Relaxed structures: SnSiO4

In SnSiO4, one Sn atom in 4 was replaced by Al, Ta or Bi. All runs used one cell of 24 atoms, in which the atoms and the lattice relaxed.

Al substituting for Sn in SnSiO4 (C2221), 1 in 4, spin-polarized, relaxed in PBEsol (VASP):
{"group": "C2", "cell": {"a": 16.428, "b": 7.333, "c": 7.397, "beta": 116.59}, "sites": [["Al", "2a", 0, 0.6937, 0], ["O", "4c", 0.0328, 0.8318, 0.2143], ["O", "4c", 0.0369, 0.3412, 0.7302], ["O", "4c", 0.0951, 0.5635, 0.0357], ["O", "4c", 0.1082, 0.0481, 0.5366], ["O", "4c", 0.1383, 0.6899, 0.5752], ["O", "4c", 0.1424, 0.2124, 0.1004], ["O", "4c", 0.2164, 0.891, 0.4029], ["O", "4c", 0.2186, 0.4188, 0.9306], ["Si", "4c", 0.1225, 0.8656, 0.4265], ["Si", "4c", 0.1232, 0.3863, 0.9467], ["Sn", "2b", 0, 0.181, 0.5], ["Sn", "4c", 0.2499, 0.5641, 0.7509]]}

Ta substituting for Sn in SnSiO4 (C2221), 1 in 4, relaxed in PBEsol (VASP):
{"group": "C2", "cell": {"a": 16.629, "b": 7.455, "c": 7.544, "beta": 115.79}, "sites": [["O", "4c", 0.0376, 0.3462, 0.7291], ["O", "4c", 0.0398, 0.8335, 0.2247], ["O", "4c", 0.0957, 0.5512, 0.0274], ["O", "4c", 0.1065, 0.0551, 0.5328], ["O", "4c", 0.1377, 0.6987, 0.5797], ["O", "4c", 0.14, 0.2023, 0.0856], ["O", "4c", 0.2172, 0.8955, 0.407], ["O", "4c", 0.2186, 0.4137, 0.9229], ["Si", "4c", 0.1259, 0.37, 0.9369], ["Si", "4c", 0.1279, 0.8737, 0.4424], ["Sn", "2b", 0, 0.1895, 0.5], ["Sn", "4c", 0.2491, 0.5694, 0.748], ["Ta", "2a", 0, 0.6922, 0]]}

Bi substituting for Sn in SnSiO4 (C2221), 1 in 4, spin-polarized, relaxed in PBEsol (VASP):
{"group": "C2", "cell": {"a": 16.795, "b": 7.131, "c": 7.295, "beta": 113.79}, "sites": [["Bi", "2b", 0, 0.3382, 0.5], ["O", "4c", 0.0371, 0.6429, 0.8343], ["O", "4c", 0.0372, 0.1371, 0.3443], ["O", "4c", 0.1077, 0.9404, 0.1509], ["O", "4c", 0.1282, 0.4288, 0.7008], ["O", "4c", 0.1397, 0.3137, 0.1953], ["O", "4c", 0.1455, 0.8075, 0.701], ["O", "4c", 0.217, 0.0943, 0.4974], ["O", "4c", 0.2172, 0.6209, 0.037], ["Si", "4c", 0.1252, 0.1213, 0.3011], ["Si", "4c", 0.1328, 0.6252, 0.8228], ["Sn", "2a", 0, 0.8072, 0], ["Sn", "4c", 0.2493, 0.4452, 0.2597]]}
